Relaxed structures: Sc4PAsBi2

The As and Bi atoms of Sc4PAsBi2 were arranged in different patterns on the sites that they share. All patterns used one cell of 16 atoms with 6 of these sites, and the atoms and the lattice relaxed.

Sc4PAsBi2 (P2/m), P2/m order with 46% unlike pairs, relaxed in r2SCAN (VASP):
{"group": "P2/m", "cell": {"a": 6.898, "b": 3.985, "c": 7.123, "beta": 108.85}, "sites": [["As", "1f", 0, 0.5, 0.5], ["Bi", "1a", 0, 0, 0], ["Bi", "1e", 0.5, 0.5, 0], ["P", "1g", 0.5, 0, 0.5], ["Sc", "2m", 0.2441, 0, 0.7191], ["Sc", "2n", 0.2652, 0.5, 0.2832]]}

Sc4PAsBi2 (P2/m), P2/m order with 46% unlike pairs, relaxed in PBEsol (VASP):
{"group": "P2/m", "cell": {"a": 6.767, "b": 3.902, "c": 7.122, "beta": 108.41}, "sites": [["As", "1f", 0, 0.5, 0.5], ["Bi", "1a", 0, 0, 0], ["Bi", "1e", 0.5, 0.5, 0], ["P", "1g", 0.5, 0, 0.5], ["Sc", "2m", 0.2436, 0, 0.7153], ["Sc", "2n", 0.2677, 0.5, 0.2878]]}

Sc4PAsBi2 (Cmmm), P2/m order with 62% unlike pairs, relaxed in r2SCAN (VASP):
{"group": "Cmmm", "cell": {"a": 8.102, "b": 11.473, "c": 4.053}, "sites": [["As", "2a", 0, 0, 0], ["Bi", "4f", 0.25, 0.25, 0.5], ["P", "2b", 0, 0.5, 0], ["Sc", "4h", 0.2458, 0.5, 0.5], ["Sc", "4i", 0, 0.2551, 0]]}

Sc4PAsBi2 (Cmmm), P2/m order with 62% unlike pairs, relaxed in PBEsol (VASP):
{"group": "Cmmm", "cell": {"a": 8.004, "b": 11.331, "c": 4.004}, "sites": [["As", "2a", 0, 0, 0], ["Bi", "4f", 0.25, 0.25, 0.5], ["P", "2b", 0, 0.5, 0], ["Sc", "4h", 0.2446, 0.5, 0.5], ["Sc", "4i", 0, 0.2556, 0]]}

Sc4PAsBi2 (Imma), C2/m order with 62% unlike pairs, relaxed in PBEsol (VASP):
{"group": "Imma", "cell": {"a": 7.906, "b": 11.286, "c": 8.057}, "sites": [["As", "4a", 0, 0, 0], ["Bi", "4b", 0, 0, 0.5], ["Bi", "4d", 0.25, 0.25, 0.75], ["P", "4c", 0.25, 0.25, 0.25], ["Sc", "4e", 0, 0.25, 0.024], ["Sc", "4e", 0, 0.25, 0.4718], ["Sc", "8g", 0.25, 0.0135, 0.25]]}

Sc4PAsBi2 (Imma), C2/m order with 46% unlike pairs, relaxed in r2SCAN (VASP):
{"group": "Imma", "cell": {"a": 8.046, "b": 8.08, "c": 11.401}, "sites": [["As", "4a", 0, 0, 0], ["Bi", "4b", 0, 0, 0.5], ["Bi", "4d", 0.25, 0.25, 0.75], ["P", "4c", 0.25, 0.25, 0.25], ["Sc", "8h", 0, 0.0235, 0.2414], ["Sc", "8i", 0.2322, 0.25, 0.0122]]}

Sc4PAsBi2 (Imma), C2/m order with 46% unlike pairs, relaxed in PBEsol (VASP):
{"group": "Imma", "cell": {"a": 7.937, "b": 7.996, "c": 11.261}, "sites": [["As", "4a", 0, 0, 0], ["Bi", "4b", 0, 0, 0.5], ["Bi", "4d", 0.25, 0.25, 0.75], ["P", "4c", 0.25, 0.25, 0.25], ["Sc", "8h", 0, 0.0257, 0.2409], ["Sc", "8i", 0.231, 0.25, 0.0132]]}
